Computed properties of TaW3Ir2 (Cmmm)

This crystal was built from TaW3Ag2 (Cmmm; itself made from W by substitution) by replacing Ag by Cu, then replacing Cu by Ir.

The geometry is from r2SCAN (our DFT code, 500 eV cutoff) under symmetry constraints. Values from PBEsol (our DFT code), the machine-learned potential MACE-MPA-0 and optPBE-vdW (VASP) follow a separate relaxation.

Computing times, on virtual CPUs of a shared AMD EPYC server
Method | k-points | One run
r2SCAN (our DFT code) | 14×14×3 | 73 s on 1 CPU
PBEsol (our DFT code) | 14×14×3 | 47 s on 1 CPU
optPBE-vdW (VASP) | 14×14×3 | not given
r2SCAN+rVV10 (our DFT code) | 14×14×3 | 55 s on 1 CPU
MACE-MPA-0 | n/a | under 1 s on 1 CPU
One run is the wall time to compute the 6-atom cell from scratch, at fixed geometry with those k-points, plus any analysis of its bands, orbitals and charges, which differs between methods.

The cell's proportions changed by 31% as it relaxed. To within 0.02 Å, the relaxed crystal has the higher symmetry P4/mmm. A machine-learned potential finds that this structure, once disturbed, distorts and gains at least 12 meV per atom. In a test of crystals so near a higher symmetry, about one in twenty had stopped over 1 meV per atom short of its minimum. optPBE-vdW is a nonlocal van der Waals functional whose exchange was fitted to molecular dimers. The density of states is a broadened average over interpolated bands, and can be 20% or more from the value at the Fermi level itself.

Property | r2SCAN | PBEsol | MACE-MPA-0 | optPBE-vdW
Formation energy (eV/atom) | −0.199 | −0.193 | −0.183 | −0.197
Volume per atom (Å³) | 15.66 | 15.46 | 15.81 | 16.07
Bulk modulus (GPa) | 316 | 320 | 301 | n/a
Density of states at E_F (states/eV per atom) | 0.42 | 0.46 | n/a | 0.49
Shear modulus (GPa) | 79 | 87 | 65 | n/a
Debye temperature from elasticity (K) | 269 | 281 | 245 | n/a
Highest phonon at Γ (cm⁻¹) | n/a | 231 | 187 | n/a

It has no band gap in r2SCAN, and the states at the Fermi level are mainly W d and Ta d.

At 0 K, PBEsol finds no imaginary vibration at the zone centre, though MACE-MPA-0 finds it unstable, with imaginary vibration in a supercell of 24 atoms (down to 47i cm⁻¹).

The crystal is orthorhombic, Cmmm (No. 65), with a = 3.916 Å, b = 3.920 Å, c = 12.241 Å. Its sites are Ir 4l (0, 1/2, 0.1673); Ta 2a (0, 0, 0); W 4k (0, 0, 0.3193), 2c (0, 1/2, 1/2).